Relaxed structures: MnAl

Films of MnAl with (110) faces were cut to different thicknesses. Each has the bulk's composition, and bare surfaces. The in-plane lattice was held at the bulk's, and all atoms relaxed.

The (110) surface of MnAl (P4/mmm), 3.9 Å film, spin-polarized, relaxed in PBEsol (GPAW):
4
Lattice="3.4337 0 0 0 3.8655 0 0 0 14.932" pbc="T T F"
Al 0 1.933 6.395
Mn 1.717 0 6.621
Mn 1.717 1.933 8.311
Al 0 0 8.537

The (110) surface of MnAl (P4/mmm), 7.7 Å film, spin-polarized, relaxed in PBEsol (GPAW):
8
Lattice="3.4337 0 0 0 3.8655 0 0 0 18.7959" pbc="T T F"
Al 0 1.933 6.416
Mn 1.717 0 6.588
Al 0 0 8.436
Mn 1.717 1.933 8.425
Mn 1.717 0 10.371
Al 0 1.933 10.359
Mn 1.717 1.933 12.208
Al 0 0 12.38

The (110) surface of MnAl (P4/mmm), 11.6 Å film, spin-polarized, relaxed in PBEsol (GPAW):
12
Lattice="3.4337 0 0 0 3.8655 0 0 0 22.6599" pbc="T T F"
Al 0 1.933 6.412
Mn 1.717 0 6.576
Al 0 0 8.432
Mn 1.717 1.933 8.425
Mn 1.717 0 10.374
Al 0 1.933 10.363
Al 0 0 12.297
Mn 1.717 1.933 12.286
Mn 1.717 0 14.235
Al 0 1.933 14.228
Mn 1.717 1.933 16.084
Al 0 0 16.248

The (110) surface of MnAl (P4/mmm), 15.5 Å film, spin-polarized, relaxed in PBEsol (GPAW):
16
Lattice="3.4337 0 0 0 3.8655 0 0 0 26.5238" pbc="T T F"
Al 0 1.933 6.413
Mn 1.717 0 6.577
Al 0 0 8.432
Mn 1.717 1.933 8.427
Mn 1.717 0 10.37
Al 0 1.933 10.365
Al 0 0 12.297
Mn 1.717 1.933 12.291
Mn 1.717 0 14.233
Al 0 1.933 14.227
Al 0 0 16.159
Mn 1.717 1.933 16.154
Mn 1.717 0 18.096
Al 0 1.933 18.092
Mn 1.717 1.933 19.947
Al 0 0 20.111
